Relaxed structures: In2CrAlO6

In In2CrAlO6, one Al atom in 4 was replaced by Si or Hg. All runs used one cell of 40 atoms, in which the atoms and the lattice relaxed.

In2CrAlO6 (R3), spin-polarized, relaxed in r2SCAN:
{"group": "R3", "cell": {"a": 5.199, "c": 13.553}, "sites": [["Al", "3a", 0, 0, 0.7831], ["Cr", "3a", 0, 0, 0.2845], ["In", "3a", 0, 0, 0.0007], ["In", "3a", 0, 0, 0.5007], ["O", "9b", 0.0055, 0.3909, 0.0463], ["O", "9b", 0.0207, 0.622, 0.5431]]}

In2CrAlO6 (R3), spin-polarized, relaxed in r2SCAN+rVV10:
{"group": "R3", "cell": {"a": 5.19, "c": 13.481}, "sites": [["Al", "3a", 0, 0, 0.783], ["Cr", "3a", 0, 0, 0.2845], ["In", "3a", 0, 0, 0.0014], ["In", "3a", 0, 0, 0.5015], ["O", "9b", 0.0054, 0.3914, 0.046], ["O", "9b", 0.0205, 0.6214, 0.5429]]}

In2CrAlO6 (R3), spin-polarized, relaxed in HSE06:
{"group": "R3", "cell": {"a": 5.184, "c": 13.567}, "sites": [["Al", "3a", 0, 0, 0.7832], ["Cr", "3a", 0, 0, 0.2848], ["In", "3a", 0, 0, 0.5002], ["In", "3a", 0, 0, 0], ["O", "9b", 0.0062, 0.3903, 0.0463], ["O", "9b", 0.0203, 0.6229, 0.5434]]}

In2CrAlO6 (R3), spin-polarized, relaxed in HISS:
{"group": "R3", "cell": {"a": 5.158, "c": 13.518}, "sites": [["Al", "3a", 0, 0, 0.7832], ["Cr", "3a", 0, 0, 0.2847], ["In", "3a", 0, 0, 0.4999], ["In", "3a", 0, 0, 0.9996], ["O", "9b", 0.0064, 0.389, 0.0464], ["O", "9b", 0.0209, 0.6247, 0.5435]]}

Si substituting for Al in In2CrAlO6 (R3), 1 in 4, spin-polarized, relaxed in r2SCAN:
{"group": "R3", "cell": {"a": 10.413, "c": 13.513}, "sites": [["Al", "9b", 0.0009, 0.5003, 0.2173], ["Cr", "3a", 0, 0, 0.7159], ["Cr", "9b", 0.0004, 0.4998, 0.7168], ["In", "3a", 0, 0, 0.4995], ["In", "3a", 0, 0, 0.9938], ["In", "9b", 0.0007, 0.4998, 0.9988], ["In", "9b", 0.0016, 0.5015, 0.4983], ["O", "9b", 0.0025, 0.3056, 0.955], ["O", "9b", 0.0033, 0.8052, 0.9541], ["O", "9b", 0.0102, 0.2001, 0.4579], ["O", "9b", 0.0109, 0.7012, 0.4566], ["O", "9b", 0.0191, 0.1483, 0.1266], ["O", "9b", 0.0261, 0.8621, 0.6213], ["O", "9b", 0.1576, 0.1332, 0.2823], ["O", "9b", 0.1767, 0.0334, 0.7912], ["Si", "3a", 0, 0, 0.2137]]}

Si substituting for Al in In2CrAlO6 (R3), 1 in 4, spin-polarized, relaxed in PBEsol:
{"group": "R3", "cell": {"a": 10.411, "c": 13.439}, "sites": [["Al", "9b", 0.0009, 0.5003, 0.2175], ["Cr", "3a", 0, 0, 0.716], ["Cr", "9b", 0.0003, 0.4997, 0.7166], ["In", "3a", 0, 0, 0.4985], ["In", "3a", 0, 0, 0.9921], ["In", "9b", 0.0007, 0.4999, 0.9975], ["In", "9b", 0.0016, 0.5014, 0.4969], ["O", "9b", 0.003, 0.3052, 0.9557], ["O", "9b", 0.004, 0.8048, 0.9548], ["O", "9b", 0.0093, 0.2004, 0.458], ["O", "9b", 0.0099, 0.7016, 0.4567], ["O", "9b", 0.0208, 0.1495, 0.1264], ["O", "9b", 0.0266, 0.863, 0.6221], ["O", "9b", 0.1587, 0.1327, 0.2833], ["O", "9b", 0.176, 0.034, 0.7915], ["Si", "3a", 0, 0, 0.2139]]}

Si substituting for Al in In2CrAlO6 (R3), 1 in 4, spin-polarized, relaxed in r2SCAN+rVV10:
{"group": "R3", "cell": {"a": 10.396, "c": 13.431}, "sites": [["Al", "9b", 0.0009, 0.5003, 0.2174], ["Cr", "3a", 0, 0, 0.716], ["Cr", "9b", 0.0003, 0.4998, 0.7168], ["In", "3a", 0, 0, 0.4986], ["In", "3a", 0, 0, 0.9926], ["In", "9b", 0.0006, 0.4998, 0.9979], ["In", "9b", 0.0017, 0.5015, 0.4973], ["O", "9b", 0.0024, 0.3052, 0.9553], ["O", "9b", 0.0033, 0.8048, 0.9544], ["O", "9b", 0.0101, 0.2004, 0.4581], ["O", "9b", 0.0107, 0.7015, 0.4569], ["O", "9b", 0.0197, 0.1485, 0.1267], ["O", "9b", 0.0265, 0.8624, 0.6216], ["O", "9b", 0.1579, 0.1328, 0.283], ["O", "9b", 0.1766, 0.0339, 0.7916], ["Si", "3a", 0, 0, 0.2139]]}

Hg substituting for Al in In2CrAlO6 (R3), 1 in 4, spin-polarized, relaxed in r2SCAN:
{"group": "R3", "cell": {"a": 10.537, "c": 13.758}, "sites": [["Al", "9b", 0.1676, 0.8324, 0.5522], ["Cr", "3a", 0, 0, 0.7157], ["Cr", "9b", 0.0013, 0.5025, 0.7165], ["Hg", "3a", 0, 0, 0.2354], ["In", "3a", 0, 0, 0.0057], ["In", "3a", 0, 0, 0.5017], ["In", "9b", 0.0056, 0.5047, 0.5005], ["In", "9b", 0.1687, 0.3429, 0.336], ["O", "9b", 0.006, 0.3125, 0.9491], ["O", "9b", 0.0081, 0.1949, 0.4523], ["O", "9b", 0.0113, 0.7, 0.4585], ["O", "9b", 0.0155, 0.1671, 0.1123], ["O", "9b", 0.0308, 0.8669, 0.6205], ["O", "9b", 0.1454, 0.6679, 0.6205], ["O", "9b", 0.1581, 0.6954, 0.9563], ["O", "9b", 0.1767, 0.0339, 0.7896]]}

Hg substituting for Al in In2CrAlO6 (R3), 1 in 4, spin-polarized, relaxed in PBEsol:
{"group": "R3", "cell": {"a": 10.538, "c": 13.671}, "sites": [["Al", "9b", 0.1678, 0.8322, 0.552], ["Cr", "3a", 0, 0, 0.7154], ["Cr", "9b", 0.002, 0.5031, 0.7162], ["Hg", "3a", 0, 0, 0.2392], ["In", "3a", 0, 0, 0.0067], ["In", "3a", 0, 0, 0.5002], ["In", "9b", 0.0051, 0.5044, 0.4989], ["In", "9b", 0.1685, 0.3433, 0.3344], ["O", "9b", 0.0068, 0.1954, 0.4521], ["O", "9b", 0.0068, 0.3116, 0.9499], ["O", "9b", 0.0108, 0.7006, 0.4582], ["O", "9b", 0.0177, 0.1686, 0.1134], ["O", "9b", 0.0314, 0.8681, 0.6209], ["O", "9b", 0.1449, 0.6674, 0.6216], ["O", "9b", 0.1572, 0.6961, 0.9561], ["O", "9b", 0.1759, 0.0342, 0.7897]]}

Hg substituting for Al in In2CrAlO6 (R3), 1 in 4, spin-polarized, relaxed in r2SCAN+rVV10:
{"group": "R3", "cell": {"a": 10.522, "c": 13.665}, "sites": [["Al", "9b", 0.1676, 0.3353, 0.552], ["Cr", "3a", 0, 0, 0.7158], ["Cr", "9b", 0.0016, 0.5029, 0.7165], ["Hg", "3a", 0, 0, 0.2373], ["In", "3a", 0, 0, 0.0059], ["In", "3a", 0, 0, 0.501], ["In", "9b", 0.0056, 0.5048, 0.4994], ["In", "9b", 0.1686, 0.3431, 0.3349], ["O", "9b", 0.0062, 0.312, 0.9494], ["O", "9b", 0.008, 0.1951, 0.4523], ["O", "9b", 0.0116, 0.7006, 0.4585], ["O", "9b", 0.0162, 0.1672, 0.1133], ["O", "9b", 0.0314, 0.8674, 0.6208], ["O", "9b", 0.1454, 0.6681, 0.6211], ["O", "9b", 0.1575, 0.6954, 0.9557], ["O", "9b", 0.1767, 0.0341, 0.7898]]}

Hg substituting for Al in In2CrAlO6 (R3), 1 in 4, spin-polarized, relaxed in HSE06 (doubtful: the run may have ended in a false, metastable or unconverged electronic or spin state):
{"group": "R3", "cell": {"a": 10.499, "c": 13.797}, "sites": [["Al", "9b", 0.1667, 0.3338, 0.5518], ["Cr", "3a", 0, 0, 0.7152], ["Cr", "9b", 0.0011, 0.5021, 0.7164], ["Hg", "3a", 0, 0, 0.2292], ["In", "3a", 0, 0, 0.0032], ["In", "3a", 0, 0, 0.5021], ["In", "9b", 0.0066, 0.5053, 0.5017], ["In", "9b", 0.1687, 0.342, 0.3373], ["O", "9b", 0.0061, 0.3132, 0.9495], ["O", "9b", 0.0092, 0.1954, 0.4534], ["O", "9b", 0.0105, 0.6989, 0.4585], ["O", "9b", 0.0128, 0.1652, 0.1113], ["O", "9b", 0.0293, 0.8661, 0.6208], ["O", "9b", 0.1444, 0.6671, 0.62], ["O", "9b", 0.1614, 0.695, 0.957], ["O", "9b", 0.1762, 0.0333, 0.7896]]}

Hg substituting for Al in In2CrAlO6 (R3), 1 in 4, spin-polarized, relaxed in HISS (doubtful: the run may have ended in a false, metastable or unconverged electronic or spin state):
{"group": "R3", "cell": {"a": 10.44, "c": 13.755}, "sites": [["Al", "9b", 0.0004, 0.5, 0.2183], ["Cr", "3a", 0, 0, 0.7151], ["Cr", "9b", 0.0013, 0.502, 0.7161], ["Hg", "3a", 0, 0, 0.2263], ["In", "3a", 0, 0, 0.0021], ["In", "3a", 0, 0, 0.5022], ["In", "9b", 0.0074, 0.5058, 0.5023], ["In", "9b", 0.1684, 0.3416, 0.338], ["O", "9b", 0.0001, 0.811, 0.953], ["O", "9b", 0.006, 0.3135, 0.9497], ["O", "9b", 0.0101, 0.1953, 0.4539], ["O", "9b", 0.0105, 0.1634, 0.1117], ["O", "9b", 0.0109, 0.6982, 0.4583], ["O", "9b", 0.0279, 0.865, 0.6208], ["O", "9b", 0.1629, 0.6938, 0.957], ["O", "9b", 0.1762, 0.0327, 0.7895]]}
